Relaxed structures: VMoIr6

One point defect at a time was put into VMoIr6: V-on-Ir antisite (site 2 of 2); O interstitial. The perfect cell has 24 atoms. Its lattice was held, and the atoms relaxed.

VMoIr6 (P-6m2), relaxed in r2SCAN+D3(BJ):
{"group": "P-6m2", "cell": {"a": 5.446, "c": 4.342}, "sites": [["Ir", "3j", 0.5002, 0.0004, 0], ["Ir", "3k", 0.3317, 0.1658, 0.5], ["Mo", "1d", "1/3", "2/3", 0.5], ["V", "1a", 0, 0, 0]]}

A neutral V-on-Ir antisite (site 2 of 2) in VMoIr6 (P-6m2), 24-atom cell, relaxed in r2SCAN:
24
Lattice="2.7319 -4.7317 -4.3598 -5.4637 0 -4.3598 2.7319 4.7317 -4.3598" pbc="T T T"
V 0.009 -0.006 -13.019
Ir -0.011 -1.581 -10.893
Ir 1.365 0.791 -10.893
Ir -1.367 -2.377 -8.71
V 0.006 -0.003 -8.72
Ir 2.76 -0.004 -8.737
Ir -1.374 2.372 -8.725
Mo -2.742 -1.571 -6.54
Ir -0.003 -1.578 -6.546
Mo 2.718 -1.607 -6.533
Ir -1.359 0.799 -6.531
Ir 1.363 0.8 -6.546
Ir 4.093 0.777 -6.548
Mo 0.019 3.182 -6.546
Ir -1.357 -2.36 -4.369
Ir 1.37 -2.391 -4.377
V 0.009 -0.005 -4.42
Ir 2.723 0.004 -4.354
Ir 1.369 2.364 -4.36
Ir -2.708 0.009 -4.342
Ir -1.349 2.344 -4.343
Ir -0.033 -1.541 -2.175
V -1.357 0.783 -2.18
Ir 1.319 0.799 -2.185

A neutral V-on-Ir antisite (site 2 of 2) in VMoIr6 (P-6m2), 24-atom cell, relaxed in PBEsol:
24
Lattice="2.7211 -4.7131 -4.342 -5.4422 0 -4.342 2.7211 4.7131 -4.342" pbc="T T T"
V 0.006 -0.004 -12.978
Ir -0.01 -1.573 -10.85
Ir 1.36 0.787 -10.85
Ir -1.36 -2.367 -8.676
V 0.005 -0.003 -8.684
Ir 2.747 -0.003 -8.702
Ir -1.369 2.362 -8.69
Mo -2.729 -1.566 -6.513
Ir -0.002 -1.571 -6.518
Mo 2.71 -1.596 -6.507
Ir -1.353 0.795 -6.504
Ir 1.357 0.795 -6.518
Ir 4.078 0.774 -6.522
Mo 0.016 3.164 -6.519
Ir -1.352 -2.352 -4.35
Ir 1.365 -2.381 -4.36
V 0.007 -0.003 -4.39
Ir -2.698 0.009 -4.324
Ir 2.712 0.004 -4.337
Ir -1.345 2.335 -4.324
Ir 1.363 2.355 -4.342
Ir -0.03 -1.537 -2.167
V -1.352 0.78 -2.171
Ir 1.316 0.794 -2.175

A neutral V-on-Ir antisite (site 2 of 2) in VMoIr6 (P-6m2), 24-atom cell, relaxed in r2SCAN+D3(BJ):
24
Lattice="2.7229 -4.7161 -4.3416 -5.4457 0 -4.3416 2.7229 4.7161 -4.3416" pbc="T T T"
V 0.007 -0.005 -12.971
Ir -0.011 -1.574 -10.848
Ir 1.36 0.788 -10.848
Ir -1.362 -2.368 -8.675
V 0.005 -0.003 -8.683
Ir 2.75 -0.004 -8.701
Ir -1.369 2.364 -8.689
Mo -2.732 -1.567 -6.512
Ir -0.003 -1.572 -6.519
Mo 2.709 -1.601 -6.506
Ir -1.353 0.796 -6.504
Ir 1.358 0.796 -6.518
Ir 4.08 0.774 -6.52
Mo 0.018 3.171 -6.519
Ir -1.353 -2.352 -4.35
Ir 1.365 -2.383 -4.359
V 0.008 -0.004 -4.396
Ir -2.699 0.009 -4.324
Ir 2.714 0.004 -4.336
Ir -1.345 2.336 -4.324
Ir 1.365 2.356 -4.342
Ir -0.031 -1.536 -2.166
V -1.352 0.78 -2.171
Ir 1.315 0.795 -2.176

A neutral O interstitial in VMoIr6 (P-6m2), 24-atom cell, relaxed in r2SCAN:
25
Lattice="2.7319 -4.7317 -4.3598 -5.4637 0 -4.3598 2.7319 4.7317 -4.3598" pbc="T T T"
Ir -0.081 -1.614 -10.881
Ir 1.333 0.753 -10.866
Ir 1.275 -2.35 -8.768
Ir -1.435 -2.392 -8.686
V -0.046 -0.044 -8.678
Ir -1.422 2.329 -8.686
Ir 1.324 2.332 -8.687
Ir 2.519 -0.112 -8.578
V -2.623 4.596 -8.528
Mo -2.771 -1.597 -6.491
Ir -0.045 -1.622 -6.527
Mo 2.647 -1.624 -6.491
Ir -1.422 0.751 -6.521
Ir 1.28 0.781 -6.475
Ir 4.044 0.763 -6.47
Mo -0.063 3.142 -6.526
Ir 2.645 3.152 -6.476
O 1.43 -4.036 -4.953
V -0.007 -0.059 -4.396
Ir -2.844 -0.039 -4.405
Ir 2.678 -0.005 -4.334
Ir 1.287 2.346 -4.338
Ir 1.309 -2.218 -4.214
Ir -1.375 0.73 -2.509
Ir 1.289 0.769 -2.188

A neutral O interstitial in VMoIr6 (P-6m2), 24-atom cell, relaxed in PBEsol:
25
Lattice="2.7211 -4.7131 -4.342 -5.4422 0 -4.342 2.7211 4.7131 -4.342" pbc="T T T"
Ir -0.08 -1.607 -10.833
Ir 1.327 0.75 -10.819
Ir 1.273 -2.338 -8.73
Ir -1.418 2.319 -8.651
Ir 1.317 2.323 -8.651
Ir -1.428 -2.385 -8.648
V -0.048 -0.042 -8.643
Ir 2.514 -0.107 -8.544
V -2.615 4.579 -8.497
Mo -2.76 -1.593 -6.465
Ir -0.046 -1.613 -6.499
Mo 2.638 -1.618 -6.464
Ir -1.416 0.749 -6.495
Ir 1.275 0.776 -6.452
Mo -0.062 3.13 -6.5
Ir 2.637 3.142 -6.453
Ir 4.029 0.758 -6.447
O 1.426 -4.02 -4.937
V -0.01 -0.056 -4.378
Ir -2.831 -0.04 -4.386
Ir 2.666 -0.006 -4.315
Ir 1.285 2.337 -4.319
Ir 1.302 -2.215 -4.199
Ir -1.374 0.731 -2.497
Ir 1.283 0.764 -2.176

A neutral O interstitial in VMoIr6 (P-6m2), 24-atom cell, relaxed in r2SCAN+D3(BJ):
25
Lattice="2.7229 -4.7161 -4.3416 -5.4457 0 -4.3416 2.7229 4.7161 -4.3416" pbc="T T T"
Ir -0.081 -1.608 -10.835
Ir 1.328 0.75 -10.82
Ir 1.272 -2.342 -8.731
Ir 1.319 2.325 -8.65
Ir -1.431 -2.385 -8.649
V -0.047 -0.043 -8.642
Ir -1.417 2.32 -8.65
Ir 2.511 -0.111 -8.543
V -2.613 4.58 -8.493
Mo -2.762 -1.592 -6.464
Ir -0.045 -1.616 -6.5
Mo 2.638 -1.619 -6.464
Ir -1.417 0.748 -6.494
Mo -0.063 3.132 -6.499
Ir 1.275 0.778 -6.448
Ir 4.031 0.76 -6.446
Ir 2.637 3.143 -6.449
O 1.427 -4.023 -4.932
V -0.009 -0.058 -4.378
Ir -2.834 -0.039 -4.386
Ir 2.67 -0.005 -4.315
Ir 1.283 2.339 -4.319
Ir 1.304 -2.211 -4.198
Ir -1.371 0.729 -2.497
Ir 1.284 0.766 -2.178
